Relaxed structures: W3Mo5

In W3Mo5, every Mo atom was replaced by Cr, Nb or Ta. Each began in the structure of W3Mo5, and the atoms and the lattice relaxed within its symmetry.

W3Cr5 (Cmm2), relaxed in PBEsol (VASP):
{"group": "Cmm2", "cell": {"a": 2.99, "b": 4.27, "c": 16.378}, "sites": [["Cr", "2a", 0, 0, 0.4992], ["Cr", "2a", 0, 0, 0.7578], ["Cr", "2a", 0, 0, 0.9854], ["Cr", "2b", 0, 0.5, 0.3862], ["Cr", "2b", 0, 0.5, 0.8715], ["W", "2a", 0, 0, 0.2567], ["W", "2b", 0, 0.5, 0.1144], ["W", "2b", 0, 0.5, 0.6287]]}

W3Nb5 (Cmm2), relaxed in PBEsol (VASP):
{"group": "Cmm2", "cell": {"a": 3.213, "b": 4.541, "c": 18.327}, "sites": [["Nb", "2a", 0, 0, 0.0058], ["Nb", "2a", 0, 0, 0.5008], ["Nb", "2a", 0, 0, 0.7465], ["Nb", "2b", 0, 0.5, 0.3707], ["Nb", "2b", 0, 0.5, 0.8763], ["W", "2a", 0, 0, 0.2472], ["W", "2b", 0, 0.5, 0.1292], ["W", "2b", 0, 0.5, 0.6236]]}

W3Ta5 (Cmm2), relaxed in PBEsol (VASP):
{"group": "Cmm2", "cell": {"a": 3.215, "b": 4.603, "c": 18.192}, "sites": [["Ta", "2a", 0, 0, 0.0058], ["Ta", "2a", 0, 0, 0.5005], ["Ta", "2a", 0, 0, 0.7465], ["Ta", "2b", 0, 0.5, 0.3709], ["Ta", "2b", 0, 0.5, 0.8763], ["W", "2a", 0, 0, 0.2475], ["W", "2b", 0, 0.5, 0.1291], ["W", "2b", 0, 0.5, 0.6235]]}

W3Ta5 (Cmm2), held on the lattice of W3Mo5, relaxed in r2SCAN (VASP):
{"group": "Cmm2", "cell": {"a": 3.16, "b": 4.477, "c": 17.874}, "sites": [["Ta", "2a", 0, 0, 0.0047], ["Ta", "2a", 0, 0, 0.5003], ["Ta", "2a", 0, 0, 0.7473], ["Ta", "2b", 0, 0.5, 0.3716], ["Ta", "2b", 0, 0.5, 0.8761], ["W", "2a", 0, 0, 0.2478], ["W", "2b", 0, 0.5, 0.1285], ["W", "2b", 0, 0.5, 0.6237]]}

W3Ta5 (Cmm2), held on the lattice of W3Mo5, relaxed in PBEsol (VASP):
{"group": "Cmm2", "cell": {"a": 3.14, "b": 4.443, "c": 17.782}, "sites": [["Ta", "2a", 0, 0, 0.0043], ["Ta", "2a", 0, 0, 0.5003], ["Ta", "2a", 0, 0, 0.7476], ["Ta", "2b", 0, 0.5, 0.3718], ["Ta", "2b", 0, 0.5, 0.876], ["W", "2a", 0, 0, 0.2479], ["W", "2b", 0, 0.5, 0.1282], ["W", "2b", 0, 0.5, 0.6239]]}
